Computed properties of RhAgNiAl5 (P3m1)

This crystal was derived from IrAgCuAl5 (P3m1; itself made from IrAl3 by substitution) by replacing Ir by Rh, then replacing Cu by Ni.

We optimised the atoms and lattice with plane-wave r2SCAN in VASP, keeping the symmetry. For comparison we relaxed it with the machine-learned potential MACE-MPA-0.

Computing times, on virtual CPUs of a shared Intel Xeon server
Method | k-points | One run
r2SCAN (VASP) | 9×9×5 | not given
r2SCAN (GPAW) | 9×9×5 | 2.9 min on 4 CPUs
SCAN (VASP) | 9×9×5 | not given
MS-PBEl (VASP) | 9×9×5 | not given
HSE06 (VASP) | 8×8×4 | not given
MACE-MPA-0 | n/a | under 1 s on 1 CPU
One run is the wall time to compute the 8-atom cell from scratch, at fixed geometry with those k-points, plus any analysis of its bands, orbitals and charges, which differs between methods. HSE06 (VASP) takes its exact exchange from every second k-point along each axis.

A machine-learned potential finds that this structure, once disturbed, distorts and gains at least 8 meV per atom. The properties listed below are for a state with no moment on Ni. The density of states is a broadened average over interpolated bands, and can be 20% or more from the value at the Fermi level itself.

Method | Formation energy (eV/atom) | Volume per atom (Å³) | Density of states at E_F (states/eV per atom)
r2SCAN | −0.437 | 15.09 | 0.22
MACE-MPA-0 | −0.398 | 15.44 | n/a

It has no band gap in r2SCAN. It has none in HSE06 either. RPA@r2SCAN in the program VASP has no result, as it didn't converge within the allowed steps.

At 0 K, MACE-MPA-0 finds it unstable against strain.

The crystal is trigonal (P3m1). Its primitive cell in extended XYZ format, in Å:
8
Lattice="4.1964 0 0 -2.0982 3.6342 0 0 0 7.9141" pbc="T T T"
Al 0 0 1.444
Al 0 0 6.427
Al 0 2.423 4.873
Al 2.098 1.211 0.269
Al 2.098 1.211 3.314
Ni 0 2.423 7.387
Ag 0 2.423 2.188
Rh 2.098 1.211 5.755